Relaxed structures: Pd2GeSi

Biaxial strain was applied to Pd2GeSi in the (010) plane. Positive strain is tensile. Indices refer to the conventional cell of the ordered crystal (P21/m). The atoms and the rest of the lattice relaxed, so that the only stress is the imposed one.

Pd2GeSi (P21/m), +0.75% biaxial strain in the (010) plane, relaxed in PBEsol (VASP):
{"group": "P2_1/m", "cell": {"a": 5.678, "b": 3.451, "c": 6.219, "beta": 90.04}, "sites": [["Ge", "2e", 0.318, 0.75, 0.9233], ["Pd", "2e", 0.0003, 0.25, 0.7978], ["Pd", "2e", 0.491, 0.75, 0.3193], ["Si", "2e", 0.1827, 0.25, 0.4286]]}

Pd2GeSi (P21/m), +1.5% biaxial strain in the (010) plane, relaxed in PBEsol (VASP):
{"group": "P2_1/m", "cell": {"a": 5.72, "b": 3.406, "c": 6.265, "beta": 90.04}, "sites": [["Ge", "2e", 0.3172, 0.75, 0.9257], ["Pd", "2e", 0.0002, 0.75, 0.2031], ["Pd", "2e", 0.4906, 0.75, 0.319], ["Si", "2e", 0.1837, 0.25, 0.4309]]}

Pd2GeSi (P21/m), +2.25% biaxial strain in the (010) plane, relaxed in PBEsol (VASP):
{"group": "P2_1/m", "cell": {"a": 5.762, "b": 3.363, "c": 6.311, "beta": 90.04}, "sites": [["Ge", "2e", 0.3168, 0.75, 0.928], ["Pd", "2e", 0.0008, 0.75, 0.2036], ["Pd", "2e", 0.4905, 0.75, 0.3189], ["Si", "2e", 0.1839, 0.25, 0.4333]]}

Pd2GeSi (P21/m), +2.25% biaxial strain in the (010) plane, other dimensions held, relaxed in PBEsol (VASP):
{"group": "P2_1/m", "cell": {"a": 5.762, "b": 3.495, "c": 6.311, "beta": 90.04}, "sites": [["Ge", "2e", 0.3154, 0.75, 0.923], ["Pd", "2e", 0.0026, 0.75, 0.2058], ["Pd", "2e", 0.4932, 0.75, 0.3187], ["Si", "2e", 0.1859, 0.25, 0.4284]]}
